Crystal record: Ti3FeRu5Si3 (Imm2)

This crystal was derived from TiFe2Si (Fm-3m) by replacing 83.3% of the Fe by Ru in an ordered pattern.

How was it computed?
r2SCAN: meta-GGA DFT (our DFT code), gave the structure
HSE06: hybrid DFT (VASP), at the r2SCAN geometry
PBEsol: plane-wave DFT (our DFT code), relaxed for itself
HISS+SOC: hybrid DFT (our DFT code), relaxed for itself

Computing times, on virtual CPUs of a shared AMD EPYC server
Method | k-points | One run
r2SCAN (our DFT code) | 7×7×7 | 2.1 min on 1 CPU
PBEsol (our DFT code) | 7×7×7 | 93 s on 1 CPU
r2SCAN+rVV10 (our DFT code) | 7×7×7 | 78 s on 1 CPU
HSE06 (VASP) | 4×4×4 | not given
HISS+SOC (our DFT code) | 4×4×4 | 3.3 min on 16 CPUs
One run is the wall time to compute the 12-atom cell from scratch, at fixed geometry with those k-points, plus any analysis of its bands, orbitals and charges, which differs between methods. Semilocal runs correct the energies, forces and stresses of HISS+SOC (our DFT code) for a coarse k-mesh, and a single run's time leaves them out.

The properties listed below are for a state with no moment on Fe. HISS is a doubly range-separated hybrid on PBE, with exact exchange only at middle range.

Where are the atoms?
The crystal is orthorhombic, Imm2 (No. 44), with a = 4.183 Å, b = 12.547 Å, c = 5.919 Å. Its sites are Si 2b (1/2, 0, 0.005), 4d (0, 0.1645, 0.497); Ti 4d (0, 0.1640, 0.004), 2b (1/2, 0, 0.493); Ru 4d (0, 0.3331, 0.250), 4d (0, 0.3344, 0.751), 2a (0, 0, 0.749); Fe 2a (0, 0, 0.250).

What does the calculation predict?
Property | r2SCAN | HSE06 | PBEsol | HISS+SOC
Band gap (eV) | 0.27 | 0.95 | 0.00 | 1.20
Formation energy (eV/atom) | −0.881 | n/a | −0.884 | n/a
Volume per atom (Å³) | 12.94 | n/a | 12.80 | 12.67
Bulk modulus (GPa) | 262 | n/a | 263 | n/a
Harmonic-mean hole mass (m_e) | n/a | n/a | n/a | 0.28
Shear modulus (GPa) | 149 | n/a | 140 | n/a

The machine-learned potential SevenNet-l3i5 disagrees on the shear modulus, giving 56 GPa.

What is known of its stability?
At 0 K, PBEsol finds no imaginary vibration at the zone centre. Its r2SCAN energy of mixing from TiFe2Si and TiRu2Si in the Fm-3m structure is +19 meV/atom.